Cs2AgI (P4/mmm)

The starting structure is a calculated one from the Alexandria database (agm001133727).

VASP relaxed the cell in HSE06, with PBE PAW potentials (Ag, I_GW, Cs_sv), a 450 eV cutoff, Gaussian smearing of 0.02 eV, 25% exact exchange screened at 0.2 1/Å, and energies, forces and stresses corrected to twice the k-points along each axis by r2SCAN's change. That geometry also served for G0W0@r2SCAN (VASP). A copy was also relaxed with r2SCAN (VASP) and the machine-learned potential SevenNet-l3i5.

Computing times, on virtual CPUs of a shared Intel Xeon server
Method | k-points | One run
HSE06 (VASP) | 6×6×3 | not given
r2SCAN (VASP) | 7×7×3 | not given
TPSS (Quantum ESPRESSO) | 7×7×3 | 4 min on 2 CPUs
MGGAC (VASP) | 7×7×3 | not given
RS-DDH (VASP) | 4×4×2 | not given
G0W0@r2SCAN (VASP) | 4×4×2 | not given
evGW0@r2SCAN (VASP) | 4×4×2 | not given
G0W0+BSE (VASP) | 8×8×4 | not given
SevenNet-l3i5 | n/a | under 1 s on 1 CPU
One run is the wall time to compute the 4-atom cell from scratch, at fixed geometry with those k-points, plus any analysis of its bands, orbitals and charges, which differs between methods. One run of RS-DDH (VASP) leaves out the run for its permittivity. Semilocal runs correct the energies, forces and stresses of HSE06 (VASP) for a coarse k-mesh, and a single run's time leaves them out. The time of a method with +BSE in its name includes its semilocal bands and screening, but not the run whose gap it borrows.

The G0W0@r2SCAN gap is rough, as its basis and k-mesh aren't fully converged. Spin-orbit coupling is left out of the properties listed below, though the crystal holds I. The formation energy's elemental references include the I2 molecule.

The crystal is tetragonal (P4/mmm). Its primitive cell in POSCAR format:
Cs2AgI
1.0
4.615 0 0
0 4.615 0
0 0 9.2968
Ag I Cs
1 1 2
Direct
0.5 0.5 0
0.5 0.5 0.5
0 0 0.2529
0 0 0.7471

Property | Method and value
Band gap (eV) | HSE06 gives 1.10, G0W0@r2SCAN gives 2.24, r2SCAN gives 1.15
Formation energy (eV/atom) | HSE06 gives −0.810, r2SCAN gives −0.887, SevenNet-l3i5 gives −0.743
Volume per atom (Å³) | HSE06 gives 49.50, r2SCAN gives 47.11, SevenNet-l3i5 gives 47.93
Bulk modulus (GPa) | SevenNet-l3i5 gives 11
Harmonic-mean hole mass (m_e) | r2SCAN gives 0.38
Shear modulus (GPa) | SevenNet-l3i5 gives 5

In HSE06 the gap is indirect. The self-consistent evGW0@r2SCAN in the program VASP gives a band gap of 2.38 eV. Excitons were added by the Bethe-Salpeter equation (G0W0+BSE, in VASP), on r2SCAN bands moved rigidly to the gap of G0W0@r2SCAN. In tests, such excitons' binding energies lay 10 to 90% above those of published calculations. The ions are held still. In a polar crystal their screening weakens the real binding, at times severalfold if it is well under 1 eV. Too narrow a borrowed gap puts the excitons too low by as much, and an index too high. In G0W0+BSE, the lowest direct exciton's binding energy is 0.47 eV and the lowest bright exciton's energy is 2.46 eV. The binding energy counts from the smallest direct gap, and that exciton is bright.

At 0 K, PBEsol in the program GPAW finds no imaginary vibration at the zone centre, though SevenNet-l3i5 finds a vibration that is very soft or unstable.